Relaxed structures: InGaPAs

In InGaPAs, one P atom in 7 was replaced by Si, S or Ge. All runs used one cell of 28 atoms, in which the atoms and the lattice relaxed.

Si substituting for P in InGaPAs (R3m), 1 in 7, relaxed in PBE:
{"group": "R3", "cell": {"a": 10.951, "c": 20.407}, "sites": [["As", "3a", 0, 0, 0.6297], ["As", "9b", 0.0481, 0.8082, 0.2964], ["As", "9b", 0.1421, 0.4279, 0.6284], ["Ga", "3a", 0, 0, 0.0023], ["Ga", "9b", 0.0488, 0.8102, 0.6702], ["Ga", "9b", 0.1434, 0.4289, 0.0026], ["In", "3a", 0, 0, 0.4985], ["In", "9b", 0.0475, 0.8102, 0.1652], ["In", "9b", 0.1407, 0.4274, 0.4976], ["P", "9b", 0.0462, 0.8091, 0.787], ["P", "9b", 0.1443, 0.4294, 0.1195], ["Si", "3a", 0, 0, 0.119]]}

Ge substituting for P in InGaPAs (R3m), 1 in 7, relaxed in PBE:
{"group": "R3", "cell": {"a": 10.965, "c": 20.439}, "sites": [["As", "3a", 0, 0, 0.3703], ["As", "9b", 0.0478, 0.2395, 0.0386], ["As", "9b", 0.1414, 0.715, 0.3698], ["Ga", "3a", 0, 0, 0.9998], ["Ga", "9b", 0.0481, 0.238, 0.6642], ["Ga", "9b", 0.1437, 0.7154, 0.9963], ["Ge", "3a", 0, 0, 0.8812], ["In", "3a", 0, 0, 0.5016], ["In", "9b", 0.0464, 0.2394, 0.1692], ["In", "9b", 0.1411, 0.7148, 0.5007], ["P", "9b", 0.0478, 0.2369, 0.5473], ["P", "9b", 0.1428, 0.7127, 0.8796]]}
